Relaxed structures: TaPd3

In TaPd3, every Ta atom was replaced by Ti, Zr or W. Each began in the structure of TaPd3, and the atoms and the lattice relaxed within its symmetry.

TaPd3 (I4/mmm), relaxed in AM05 (VASP):
{"group": "I4/mmm", "cell": {"a": 3.869, "c": 7.942}, "sites": [["Pd", "2b", 0, 0, 0.5], ["Pd", "4d", 0, 0.5, 0.25], ["Ta", "2a", 0, 0, 0]]}

TiPd3 (I4/mmm), relaxed in AM05 (VASP):
{"group": "I4/mmm", "cell": {"a": 3.87, "c": 7.74}, "sites": [["Pd", "2b", 0, 0, 0.5], ["Pd", "4d", 0, 0.5, 0.25], ["Ti", "2a", 0, 0, 0]]}

TiPd3 (I4/mmm), relaxed in r2SCAN+SOC (our DFT code):
{"group": "I4/mmm", "cell": {"a": 3.905, "c": 7.783}, "sites": [["Pd", "2b", 0, 0, 0.5], ["Pd", "4d", 0, 0.5, 0.25], ["Ti", "2a", 0, 0, 0]]}

ZrPd3 (I4/mmm), relaxed in AM05 (VASP):
{"group": "I4/mmm", "cell": {"a": 3.964, "c": 7.999}, "sites": [["Pd", "2b", 0, 0, 0.5], ["Pd", "4d", 0, 0.5, 0.25], ["Zr", "2a", 0, 0, 0]]}

ZrPd3 (I4/mmm), relaxed in r2SCAN+SOC (our DFT code):
{"group": "I4/mmm", "cell": {"a": 3.999, "c": 8.061}, "sites": [["Pd", "2b", 0, 0, 0.5], ["Pd", "4d", 0, 0.5, 0.25], ["Zr", "2a", 0, 0, 0]]}

ZrPd3 (I4/mmm), relaxed in HSE06 (our DFT code):
{"group": "I4/mmm", "cell": {"a": 3.989, "c": 8.066}, "sites": [["Pd", "2b", 0, 0, 0.5], ["Pd", "4d", 0, 0.5, 0.25], ["Zr", "2a", 0, 0, 0]]}

WPd3 (I4/mmm), relaxed in AM05 (VASP):
{"group": "I4/mmm", "cell": {"a": 3.817, "c": 7.894}, "sites": [["Pd", "2b", 0, 0, 0.5], ["Pd", "4d", 0, 0.5, 0.25], ["W", "2a", 0, 0, 0]]}

WPd3 (I4/mmm), relaxed in r2SCAN+SOC (our DFT code):
{"group": "I4/mmm", "cell": {"a": 3.852, "c": 7.968}, "sites": [["Pd", "2b", 0, 0, 0.5], ["Pd", "4d", 0, 0.5, 0.25], ["W", "2a", 0, 0, 0]]}

WPd3 (I4/mmm), relaxed in HSE06 (our DFT code):
{"group": "I4/mmm", "cell": {"a": 3.833, "c": 7.969}, "sites": [["Pd", "2b", 0, 0, 0.5], ["Pd", "4d", 0, 0.5, 0.25], ["W", "2a", 0, 0, 0]]}

ZrPd3 (I4/mmm), held on the lattice of TaPd3, relaxed in r2SCAN (our DFT code):
{"group": "I4/mmm", "cell": {"a": 3.895, "c": 8.006}, "sites": [["Pd", "2b", 0, 0, 0.5], ["Pd", "4d", 0, 0.5, 0.25], ["Zr", "2a", 0, 0, 0]]}

ZrPd3 (I4/mmm), held on the lattice of TaPd3, relaxed in PBEsol (our DFT code):
{"group": "I4/mmm", "cell": {"a": 3.875, "c": 7.955}, "sites": [["Pd", "2b", 0, 0, 0.5], ["Pd", "4d", 0, 0.5, 0.25], ["Zr", "2a", 0, 0, 0]]}

ZrPd3 (I4/mmm), held on the lattice of TaPd3, relaxed in AM05 (VASP):
{"group": "I4/mmm", "cell": {"a": 3.869, "c": 7.942}, "sites": [["Pd", "2b", 0, 0, 0.5], ["Pd", "4d", 0, 0.5, 0.25], ["Zr", "2a", 0, 0, 0]]}

ZrPd3 (I4/mmm), held on the lattice of TaPd3, relaxed in r2SCAN+SOC (our DFT code):
{"group": "I4/mmm", "cell": {"a": 3.895, "c": 8.003}, "sites": [["Pd", "2b", 0, 0, 0.5], ["Pd", "4d", 0, 0.5, 0.25], ["Zr", "2a", 0, 0, 0]]}

ZrPd3 (I4/mmm), held on the lattice of TaPd3, relaxed in HSE06 (our DFT code):
{"group": "I4/mmm", "cell": {"a": 3.887, "c": 7.995}, "sites": [["Pd", "2b", 0, 0, 0.5], ["Pd", "4d", 0, 0.5, 0.25], ["Zr", "2a", 0, 0, 0]]}
